Relaxed structures: WMoPd4

In WMoPd4, every Mo atom was replaced by V, Cr, Mn or Ta. Each began in the structure of WMoPd4, and the atoms and the lattice relaxed within its symmetry.

WMoPd4 (P4/mmm), relaxed in SG4 (VASP):
{"group": "P4/mmm", "cell": {"a": 2.735, "c": 11.786}, "sites": [["Mo", "1d", 0.5, 0.5, 0.5], ["Pd", "2g", 0, 0, 0.3375], ["Pd", "2h", 0.5, 0.5, 0.1632], ["W", "1a", 0, 0, 0]]}

WCrPd4 (P4/mmm), not the ground state, relaxed in PBEsol (VASP) (doubtful):
{"group": "P4/mmm", "cell": {"a": 2.707, "c": 11.547}, "sites": [["Cr", "1d", 0.5, 0.5, 0.5], ["Pd", "2g", 0, 0, 0.3489], ["Pd", "2h", 0.5, 0.5, 0.1683], ["W", "1a", 0, 0, 0]]}

WMnPd4 (P4/mmm), spin-polarized, not the ground state, relaxed in PBEsol (VASP):
{"group": "P4/mmm", "cell": {"a": 2.768, "c": 11.375}, "sites": [["Mn", "1d", 0.5, 0.5, 0.5], ["Pd", "2g", 0, 0, 0.3444], ["Pd", "2h", 0.5, 0.5, 0.1665], ["W", "1a", 0, 0, 0]]}

WTaPd4 (P4/mmm), relaxed in r2SCAN (VASP):
{"group": "P4/mmm", "cell": {"a": 2.796, "c": 11.845}, "sites": [["Pd", "2g", 0, 0, 0.3347], ["Pd", "2h", 0.5, 0.5, 0.1605], ["Ta", "1d", 0.5, 0.5, 0.5], ["W", "1a", 0, 0, 0]]}

WTaPd4 (P4/mmm), relaxed in SG4 (VASP):
{"group": "P4/mmm", "cell": {"a": 2.777, "c": 11.729}, "sites": [["Pd", "2g", 0, 0, 0.3338], ["Pd", "2h", 0.5, 0.5, 0.1611], ["Ta", "1d", 0.5, 0.5, 0.5], ["W", "1a", 0, 0, 0]]}

WCrPd4 (P4/mmm), held on the lattice of WMoPd4, relaxed in r2SCAN (VASP):
{"group": "P4/mmm", "cell": {"a": 2.752, "c": 11.923}, "sites": [["Cr", "1d", 0.5, 0.5, 0.5], ["Pd", "2g", 0, 0, 0.3505], ["Pd", "2h", 0.5, 0.5, 0.1658], ["W", "1a", 0, 0, 0]]}

WCrPd4 (P4/mmm), held on the lattice of WMoPd4, relaxed in PBEsol (VASP):
{"group": "P4/mmm", "cell": {"a": 2.735, "c": 11.788}, "sites": [["Cr", "1d", 0.5, 0.5, 0.5], ["Pd", "2g", 0, 0, 0.3496], ["Pd", "2h", 0.5, 0.5, 0.1664], ["W", "1a", 0, 0, 0]]}
